Computed properties of Na2CrO2 (Immm)

Na2CrO2 was derived from Na2NiO2 (Cmc21) by relaxing it anew from a structure of space group Immm, then replacing Ni by Cr.

GPAW relaxed the cell in PBE, with GPAW's PBE PAW data sets, plane waves to 800 eV, Gaussian smearing of 0.1 eV. That geometry also served for TPSS (VASP). A copy was also relaxed with the machine-learned potential SevenNet-l3i5.

Computing times, on virtual CPUs of a shared server
Method | k-points | One run
PBE (GPAW) | 14×14×14 | 11 min on 8 CPUs
TPSS (VASP) | 14×14×14 | not given
SevenNet-l3i5 | n/a | under 1 s on 1 CPU
One run is the wall time to compute the 5-atom cell from scratch, at fixed geometry with those k-points, plus any analysis of its bands, orbitals and charges, which differs between methods.

The density of states is a broadened average over interpolated bands, and can be 20% or more from the value at the Fermi level itself. The spins were started parallel, and another order may lie lower.

Property | Method and value
Formation energy (eV/atom) | PBE gives −1.399
Spin moment per atom (μB) | PBE gives 0.66, TPSS gives 0.68
Volume per atom (Å³) | PBE gives 13.88, SevenNet-l3i5 gives 13.95
Bulk modulus (GPa) | SevenNet-l3i5 gives 54
Density of states at E_F (states/eV per atom) | PBE gives 0.59, TPSS gives 0.41

It has no band gap in PBE, and the states at the Fermi level are mainly Cr d.

At 0 K, SevenNet-l3i5 finds no imaginary vibration in a supercell of 80 atoms.

The crystal is orthorhombic, Immm (No. 71), with a = 2.969 Å, b = 4.719 Å, c = 9.909 Å. Its sites are O 4j (1/2, 0, 0.132); Na 4i (0, 0, 0.317); Cr 2a (0, 0, 0).